Relaxed structures: Hf3PtS4Te4

In Hf3PtS4Te4, every Hf atom was replaced by Ti, Zr or Mo. Each began in the structure of Hf3PtS4Te4, and the atoms and the lattice relaxed within its symmetry.

Hf3PtS4Te4 (P2/m), relaxed in r2SCAN+rVV10 (VASP) (doubtful: the result may have an error that comes from the set-up or the analysis):
{"group": "P2/m", "cell": {"a": 6.67, "b": 3.753, "c": 12.781, "beta": 92.31}, "sites": [["Hf", "1f", 0, 0.5, 0.5], ["Hf", "2m", 0.0051, 0, 0.22], ["Pt", "1b", 0, 0.5, 0], ["S", "2m", 0.2088, 0, 0.9415], ["S", "2n", 0.219, 0.5, 0.1567], ["Te", "2m", 0.2666, 0, 0.4117], ["Te", "2n", 0.265, 0.5, 0.6856]]}

Hf3PtS4Te4 (P2/m), relaxed in rev-vdW-DF2 (Quantum ESPRESSO) (doubtful: the result may have an error that comes from the set-up or the analysis):
{"group": "P2/m", "cell": {"a": 6.52, "b": 3.751, "c": 12.669, "beta": 91.62}, "sites": [["Hf", "1f", 0, 0.5, 0.5], ["Hf", "2m", 0.0118, 0, 0.2155], ["Pt", "1b", 0, 0.5, 0], ["S", "2m", 0.2195, 0, 0.94], ["S", "2n", 0.2362, 0.5, 0.1549], ["Te", "2m", 0.2752, 0, 0.4107], ["Te", "2n", 0.2665, 0.5, 0.6866]]}

Ti3PtS4Te4 (P2/m), relaxed in rev-vdW-DF2 (Quantum ESPRESSO) (doubtful: the result may have an error that comes from the set-up or the analysis):
{"group": "P2/m", "cell": {"a": 6.289, "b": 3.604, "c": 12.319, "beta": 91.18}, "sites": [["Pt", "1b", 0, 0.5, 0], ["S", "2m", 0.2265, 0, 0.9315], ["S", "2n", 0.2437, 0.5, 0.1585], ["Te", "2m", 0.273, 0, 0.41], ["Te", "2n", 0.2598, 0.5, 0.6851], ["Ti", "1f", 0, 0.5, 0.5], ["Ti", "2m", 0.0162, 0, 0.2132]]}

Zr3PtS4Te4 (P2/m), relaxed in rev-vdW-DF2 (Quantum ESPRESSO) (doubtful: the result may have an error that comes from the set-up or the analysis):
{"group": "P2/m", "cell": {"a": 6.48, "b": 3.767, "c": 12.676, "beta": 91.44}, "sites": [["Pt", "1b", 0, 0.5, 0], ["S", "2m", 0.2235, 0, 0.9423], ["S", "2n", 0.2436, 0.5, 0.1535], ["Te", "2m", 0.2805, 0, 0.4101], ["Te", "2n", 0.2703, 0.5, 0.6875], ["Zr", "1f", 0, 0.5, 0.5], ["Zr", "2m", 0.013, 0, 0.2133]]}

Mo3PtS4Te4 (P2/m), unstable to distortion according to a learned potential, relaxed in rev-vdW-DF2 (Quantum ESPRESSO) (doubtful: the result may have an error that comes from the set-up or the analysis):
{"group": "P2/m", "cell": {"a": 7.359, "b": 3.465, "c": 11.768, "beta": 94.77}, "sites": [["Mo", "1f", 0, 0.5, 0.5], ["Mo", "2m", 0.0147, 0, 0.7245], ["Pt", "1b", 0, 0.5, 0], ["S", "2m", 0.1753, 0, 0.9217], ["S", "2n", 0.166, 0.5, 0.183], ["Te", "2m", 0.2655, 0, 0.4274], ["Te", "2n", 0.282, 0.5, 0.6794]]}

Ti3PtS4Te4 (P2/m), held on the lattice of Hf3PtS4Te4, relaxed in r2SCAN+rVV10 (VASP) (doubtful: the result may have an error that comes from the set-up or the analysis):
{"group": "P2/m", "cell": {"a": 6.669, "b": 3.753, "c": 12.783, "beta": 92.29}, "sites": [["Pt", "1b", 0, 0.5, 0], ["S", "2m", 0.1972, 0, 0.9354], ["S", "2n", 0.1959, 0.5, 0.1636], ["Te", "2m", 0.2504, 0, 0.4124], ["Te", "2n", 0.2552, 0.5, 0.6812], ["Ti", "1f", 0, 0.5, 0.5], ["Ti", "2m", 0.0005, 0, 0.7752]]}

Ti3PtS4Te4 (P2/m), held on the lattice of Hf3PtS4Te4, relaxed in rev-vdW-DF2 (Quantum ESPRESSO) (doubtful: the result may have an error that comes from the set-up or the analysis):
{"group": "P2/m", "cell": {"a": 6.521, "b": 3.751, "c": 12.67, "beta": 91.6}, "sites": [["Pt", "1b", 0, 0.5, 0], ["S", "2m", 0.208, 0, 0.9341], ["S", "2n", 0.2087, 0.5, 0.163], ["Te", "2m", 0.2581, 0, 0.4118], ["Te", "2n", 0.2585, 0.5, 0.6813], ["Ti", "1f", 0, 0.5, 0.5], ["Ti", "2m", 0.0021, 0, 0.2201]]}
